Relaxed structures: HfNbCN

In HfNbCN, every Hf atom was replaced by Ti or Zr. Each began in the structure of HfNbCN, and the atoms and the lattice relaxed within its symmetry.

HfNbCN (P4/mmm), relaxed in rev-vdW-DF2 (CP2K):
{"group": "P4/mmm", "cell": {"a": 3.163, "c": 4.537}, "sites": [["C", "1c", 0.5, 0.5, 0], ["Hf", "1d", 0.5, 0.5, 0.5], ["N", "1b", 0, 0, 0.5], ["Nb", "1a", 0, 0, 0]]}

TiNbCN (P4/mmm), relaxed in rev-vdW-DF2 (CP2K):
{"group": "P4/mmm", "cell": {"a": 3.097, "c": 4.342}, "sites": [["C", "1c", 0.5, 0.5, 0], ["N", "1b", 0, 0, 0.5], ["Nb", "1a", 0, 0, 0], ["Ti", "1d", 0.5, 0.5, 0.5]]}

TiNbCN (P4/mmm), held on the lattice of HfNbCN, relaxed in r2SCAN (VASP):
{"group": "P4/mmm", "cell": {"a": 3.168, "c": 4.552}, "sites": [["C", "1c", 0.5, 0.5, 0], ["N", "1b", 0, 0, 0.5], ["Nb", "1a", 0, 0, 0], ["Ti", "1d", 0.5, 0.5, 0.5]]}

TiNbCN (P4/mmm), held on the lattice of HfNbCN, relaxed in PBEsol (VASP):
{"group": "P4/mmm", "cell": {"a": 3.151, "c": 4.515}, "sites": [["C", "1c", 0.5, 0.5, 0], ["N", "1b", 0, 0, 0.5], ["Nb", "1a", 0, 0, 0], ["Ti", "1d", 0.5, 0.5, 0.5]]}
